Relaxed structures from a DFT study of V on Si's site in GeSi (F-43m); ordered model

They can include metastable forms, forms that only their symmetry keeps from distorting, and reference structures, such as a clean host or a free molecule. Many lattices were held, and may come from another functional.

A supercell with the defect (32 Ge, 31 Si and 1 V atoms, charge -1, net moment 2 μB), relaxed in r2SCAN:
64
Lattice="0 11.1066 0 -11.1066 0 0 0 0 11.1066" pbc="T T T"
Ge -5.561 0.003 0.001
Ge -2.77 2.777 0.001
Ge -11.105 5.548 0.001
Ge -5.544 5.564 0.004
Ge -8.332 8.339 0.001
Ge -2.786 8.323 0.004
V -9.718 1.39 1.388
Si -4.165 1.39 1.388
Si -6.933 4.175 1.371
Si -1.397 4.175 1.404
Si -9.718 6.944 1.388
Si -4.165 6.943 1.388
Si -6.933 9.712 1.404
Si -1.397 9.712 1.371
Ge -2.77 0.003 2.774
Ge -5.561 2.777 2.774
Ge -0.029 2.807 2.805
Ge -8.332 5.548 2.774
Ge -2.786 5.564 2.772
Ge -11.105 8.339 2.774
Ge -5.544 8.322 2.772
Ge -8.302 11.08 2.804
Si -6.933 1.374 4.173
Si -1.397 1.407 4.173
Si -9.735 4.175 4.173
Si -4.166 4.163 4.161
Si -6.945 6.942 4.161
Si -1.385 6.944 4.161
Si -9.702 9.712 4.173
Si -4.164 9.723 4.161
Ge -11.105 0.003 5.545
Ge -8.332 2.777 5.545
Ge -5.544 0.006 5.562
Ge -2.786 2.774 5.562
Ge -11.103 5.564 5.562
Ge -5.555 5.553 5.551
Ge -8.334 8.322 5.562
Ge -2.775 8.333 5.551
Si -9.718 1.39 6.941
Si -4.165 1.39 6.941
Si -6.945 4.163 6.94
Si -1.385 4.163 6.942
Si -9.718 6.943 6.941
Si -4.165 6.943 6.941
Si -6.945 9.723 6.942
Si -1.385 9.723 6.94
Ge -8.332 0.003 8.336
Ge -2.786 0.006 8.32
Ge -11.105 2.777 8.336
Ge -5.544 2.774 8.32
Ge -8.334 5.564 8.32
Ge -2.775 5.553 8.331
Ge -11.103 8.322 8.32
Ge -5.555 8.333 8.331
Si -6.933 1.406 9.709
Si -1.397 1.374 9.709
Si -9.702 4.175 9.709
Si -4.164 4.163 9.721
Si -6.945 6.944 9.721
Si -1.385 6.942 9.721
Si -9.735 9.712 9.709
Si -4.166 9.723 9.721
Ge -8.302 2.807 11.078
Ge -0.028 11.08 11.078

A supercell with the defect (108 Ge, 107 Si and 1 V atoms, charge -1, net moment 2 μB), relaxed in r2SCAN:
216
Lattice="0 16.6599 0 -16.6599 0 0 0 0 16.6599" pbc="T T T"
Ge -11.116 0.002 0.001
Ge -5.551 0.001 0.001
Ge -8.332 2.776 0.001
Ge -2.767 2.775 0.001
Ge -16.658 5.544 0.001
Ge -11.091 5.568 0.005
Ge -5.553 5.553 -0.001
Ge -13.884 8.328 0.001
Ge -8.324 8.335 -0.001
Ge -2.776 8.33 -0.001
Ge -11.106 11.107 -0.001
Ge -5.558 11.102 -0.001
Ge 0.001 11.109 0.001
Ge -13.884 13.893 0.001
Ge -8.33 13.884 -0.001
Ge -2.791 13.869 0.005
V -15.272 1.388 1.389
Si -9.724 1.388 1.389
Si -4.16 1.388 1.389
Si -12.484 4.176 1.371
Si -6.942 4.164 1.389
Si -1.4 4.176 1.406
Si -15.272 6.936 1.389
Si -9.708 6.952 1.388
Si -4.176 6.952 1.389
Si -12.496 9.718 1.389
Si -6.942 9.718 1.389
Si -1.388 9.718 1.389
Si -15.272 12.5 1.389
Si -9.708 12.484 1.389
Si -4.176 12.484 1.388
Si -12.484 15.26 1.406
Si -6.942 15.272 1.389
Si -1.4 15.26 1.371
Ge -8.332 0.001 2.775
Ge -2.767 0.002 2.775
Ge -11.116 2.775 2.775
Ge -5.551 2.776 2.775
Ge -0.031 2.808 2.808
Ge -13.884 5.544 2.775
Ge -8.33 5.553 2.777
Ge -2.791 5.568 2.771
Ge -11.106 8.33 2.777
Ge -5.558 8.335 2.777
Ge 0.001 8.328 2.775
Ge -13.884 11.109 2.775
Ge -8.324 11.102 2.777
Ge -2.776 11.107 2.777
Ge -16.658 13.893 2.775
Ge -11.091 13.869 2.771
Ge -5.553 13.884 2.777
Ge -13.851 16.629 2.808
Si -12.484 1.37 4.177
Si -6.942 1.388 4.165
Si -1.4 1.406 4.177
Si -15.29 4.176 4.177
Si -9.723 4.16 4.161
Si -4.164 4.165 4.166
Si -12.5 6.937 4.161
Si -6.942 6.941 4.166
Si -1.389 6.94 4.166
Si -15.272 9.718 4.165
Si -9.719 9.717 4.166
Si -4.165 9.718 4.166
Si -12.495 12.496 4.166
Si -6.942 12.495 4.166
Si -1.384 12.499 4.161
Si -15.254 15.26 4.177
Si -9.72 15.271 4.166
Si -4.161 15.276 4.161
Ge -16.658 0.002 5.543
Ge -13.884 2.775 5.543
Ge -11.091 0.006 5.568
Ge -5.553 0 5.553
Ge -8.33 2.778 5.553
Ge -2.791 2.772 5.568
Ge -16.654 5.568 5.568
Ge -11.108 5.551 5.551
Ge -5.553 5.553 5.553
Ge -13.882 8.33 5.553
Ge -8.33 8.329 5.553
Ge -2.776 8.33 5.553
Ge -11.107 11.107 5.553
Ge -5.552 11.108 5.553
Ge 0 11.107 5.553
Ge -13.888 13.869 5.568
Ge -8.33 13.884 5.553
Ge -2.774 13.886 5.551
Si -15.272 1.388 6.936
Si -12.5 4.16 6.938
Si -6.942 4.165 6.942
Si -1.389 4.165 6.941
Si -9.72 6.939 6.94
Si -4.165 6.941 6.941
Si -12.495 9.717 6.942
Si -6.942 9.718 6.941
Si -1.389 9.718 6.942
Si -9.719 12.495 6.941
Si -4.163 12.496 6.94
Si -12.495 15.271 6.941
Si -6.942 15.271 6.942
Si -1.384 15.276 6.938
Si -9.708 1.388 6.953
Si -4.176 1.388 6.953
Si -15.272 6.952 6.953
Si -15.272 12.484 6.953
Ge -13.884 0.001 8.328
Ge -8.324 0 8.335
Ge -2.776 0 8.329
Ge -11.106 2.778 8.329
Ge -5.558 2.778 8.335
Ge 0.001 2.776 8.328
Ge -13.882 5.553 8.329
Ge -8.33 5.554 8.329
Ge -2.776 5.553 8.329
Ge -11.106 8.329 8.329
Ge -5.553 8.33 8.329
Ge 0 8.335 8.335
Ge -13.882 11.102 8.335
Ge -8.33 11.107 8.329
Ge -2.776 11.108 8.329
Ge -11.107 13.884 8.329
Ge -5.552 13.883 8.329
Ge 0 13.884 8.329
Si -12.496 1.388 9.719
Si -6.942 1.388 9.719
Si -1.388 1.388 9.719
Si -15.272 4.164 9.719
Si -9.719 4.165 9.718
Si -4.165 4.165 9.719
Si -12.495 6.941 9.718
Si -6.942 6.941 9.719
Si -1.389 6.941 9.719
Si -15.272 9.718 9.719
Si -9.719 9.718 9.719
Si -4.165 9.718 9.719
Si -12.495 12.495 9.719
Si -6.942 12.495 9.719
Si -1.389 12.495 9.718
Si -15.272 15.272 9.719
Si -9.719 15.271 9.719
Si -4.165 15.271 9.718
Ge -11.106 0 11.107
Ge -5.558 0 11.101
Ge 0.001 0.001 11.108
Ge -13.884 2.776 11.108
Ge -8.324 2.778 11.101
Ge -2.776 2.778 11.107
Ge -11.107 5.553 11.107
Ge -5.552 5.554 11.107
Ge 0 5.553 11.107
Ge -13.882 8.335 11.101
Ge -8.33 8.33 11.107
Ge -2.776 8.329 11.107
Ge -11.106 11.108 11.107
Ge -5.553 11.107 11.107
Ge 0 11.102 11.101
Ge -13.882 13.884 11.107
Ge -8.33 13.883 11.107
Ge -2.776 13.884 11.107
Si -15.272 1.388 12.501
Si -9.708 1.388 12.485
Si -4.176 1.388 12.485
Si -12.495 4.165 12.496
Si -6.942 4.165 12.496
Si -1.384 4.16 12.5
Si -9.719 6.941 12.496
Si -4.163 6.939 12.497
Si -15.272 6.952 12.485
Si -12.495 9.718 12.496
Si -6.942 9.718 12.496
Si -1.389 9.717 12.496
Si -15.272 12.484 12.485
Si -9.72 12.496 12.497
Si -4.165 12.495 12.496
Si -12.5 15.276 12.5
Si -6.942 15.271 12.496
Si -1.389 15.271 12.496
Ge -13.884 0.002 13.893
Ge -8.33 0 13.883
Ge -2.791 0.006 13.868
Ge -16.658 2.775 13.893
Ge -11.091 2.772 13.868
Ge -5.553 2.778 13.883
Ge -13.888 5.568 13.868
Ge -8.33 5.553 13.883
Ge -2.774 5.551 13.885
Ge -11.107 8.33 13.883
Ge -5.552 8.329 13.883
Ge 0 8.33 13.883
Ge -13.882 11.107 13.883
Ge -8.33 11.108 13.883
Ge -2.776 11.107 13.883
Ge -16.654 13.869 13.868
Ge -11.108 13.886 13.885
Ge -5.553 13.884 13.883
Si -12.484 1.406 15.261
Si -6.942 1.388 15.272
Si -1.4 1.37 15.261
Si -15.254 4.176 15.261
Si -9.72 4.165 15.271
Si -4.161 4.16 15.276
Si -12.495 6.94 15.271
Si -6.942 6.941 15.272
Si -1.384 6.937 15.276
Si -15.272 9.718 15.272
Si -9.719 9.718 15.272
Si -4.165 9.717 15.272
Si -12.5 12.499 15.276
Si -6.942 12.495 15.272
Si -1.389 12.496 15.271
Si -15.29 15.26 15.261
Si -9.723 15.276 15.276
Si -4.164 15.271 15.271
Ge -13.851 2.808 16.628
Ge -0.031 16.629 16.628

A supercell with the defect (32 Ge, 31 Si and 1 V atoms, charge -1, net moment 2 μB), relaxed in HSE06 with r2SCAN's correction to the forces for the k-mesh:
64
Lattice="0 11.0927 0 -11.0927 0 0 0 0 11.0927" pbc="T T T"
Ge -5.553 0.004 0.001
Ge -2.764 2.773 0.001
Ge -11.089 5.54 0.001
Ge -5.535 5.558 0.003
Ge -8.32 8.329 0.001
Ge -2.783 8.31 0.004
V -9.708 1.385 1.388
Si -4.16 1.386 1.387
Si -6.923 4.17 1.369
Si -1.397 4.17 1.404
Si -9.707 6.933 1.387
Si -4.16 6.932 1.388
Si -6.922 9.696 1.404
Si -1.399 9.694 1.371
Ge -2.765 0.003 2.771
Ge -5.553 2.773 2.77
Ge -0.036 2.809 2.809
Ge -8.32 5.54 2.77
Ge -2.782 5.557 2.769
Ge -11.09 8.328 2.771
Ge -5.536 8.31 2.769
Ge -8.284 11.057 2.809
Si -6.922 1.369 4.17
Si -1.399 1.402 4.172
Si -9.724 4.17 4.17
Si -4.162 4.155 4.157
Si -6.937 6.931 4.158
Si -1.384 6.933 4.157
Si -9.69 9.694 4.172
Si -4.16 9.708 4.157
Ge -11.09 0.003 5.538
Ge -8.32 2.773 5.537
Ge -5.547 5.545 5.544
Ge -2.771 8.322 5.544
Ge -5.536 0.004 5.556
Ge -2.783 2.769 5.556
Ge -11.088 5.557 5.556
Ge -8.323 8.31 5.556
Si -9.706 1.386 6.933
Si -4.161 1.386 6.934
Si -6.937 4.156 6.932
Si -1.384 4.155 6.935
Si -9.707 6.932 6.934
Si -4.161 6.932 6.934
Si -6.937 9.708 6.935
Si -1.384 9.709 6.933
Ge -8.32 0.004 8.326
Ge -2.782 0.004 8.309
Ge -11.089 2.773 8.326
Ge -5.535 2.77 8.308
Ge -2.77 5.545 8.321
Ge -8.323 5.558 8.308
Ge -11.088 8.31 8.309
Ge -5.547 8.322 8.321
Si -6.923 1.404 9.696
Si -1.397 1.369 9.696
Si -9.689 4.17 9.696
Si -4.159 4.156 9.71
Si -6.937 6.934 9.71
Si -1.384 6.931 9.711
Si -9.724 9.696 9.696
Si -4.162 9.708 9.711
Ge -8.284 2.809 11.057
Ge -0.036 11.057 11.057

A supercell with the defect (32 Ge, 31 Si and 1 V atoms, charge -1, net moment 2 μB), relaxed in PBEsol with r2SCAN's correction to the forces for the k-mesh:
64
Lattice="0 11.1205 0 -11.1205 0 0 0 0 11.1205" pbc="T T T"
Ge -5.567 0.002 0.001
Ge -2.773 2.779 0.001
Ge -11.118 5.554 0.001
Ge -5.552 5.569 0.003
Ge -8.341 8.348 0.001
Ge -2.787 8.333 0.003
V -9.731 1.389 1.391
Si -4.171 1.389 1.391
Si -6.945 4.175 1.376
Si -1.397 4.175 1.405
Si -9.731 6.95 1.391
Si -4.171 6.95 1.391
Si -6.945 9.724 1.405
Si -1.397 9.724 1.376
Ge -2.773 0.002 2.778
Ge -5.567 2.779 2.778
Ge -0.013 2.795 2.793
Ge -8.341 5.554 2.778
Ge -2.787 5.569 2.776
Ge -11.118 8.348 2.778
Ge -5.552 8.333 2.776
Ge -8.326 11.107 2.793
Si -6.945 1.375 4.177
Si -1.397 1.404 4.177
Si -9.745 4.175 4.177
Si -4.172 4.166 4.167
Si -6.955 6.949 4.167
Si -1.387 6.951 4.167
Si -9.717 9.724 4.177
Si -4.17 9.733 4.167
Ge -11.118 0.002 5.553
Ge -5.552 0.004 5.567
Ge -8.341 2.779 5.553
Ge -2.787 2.777 5.567
Ge -11.116 5.569 5.567
Ge -5.561 5.559 5.558
Ge -8.343 8.333 5.567
Ge -2.778 8.343 5.558
Si -9.731 1.389 6.951
Si -4.171 1.389 6.951
Si -6.955 4.166 6.95
Si -1.387 4.166 6.952
Si -9.731 6.95 6.951
Si -4.171 6.95 6.951
Si -6.955 9.733 6.952
Si -1.387 9.733 6.95
Ge -8.341 0.002 8.347
Ge -2.787 0.004 8.332
Ge -11.118 2.779 8.347
Ge -5.552 2.777 8.332
Ge -8.343 5.569 8.332
Ge -2.778 5.559 8.341
Ge -11.116 8.333 8.332
Ge -5.561 8.343 8.341
Si -6.945 1.404 9.725
Si -1.397 1.375 9.725
Si -9.717 4.175 9.725
Si -4.17 4.166 9.735
Si -1.387 6.949 9.735
Si -6.955 6.951 9.735
Si -9.745 9.724 9.725
Si -4.172 9.733 9.735
Ge -8.326 2.795 11.106
Ge -0.013 11.107 11.106
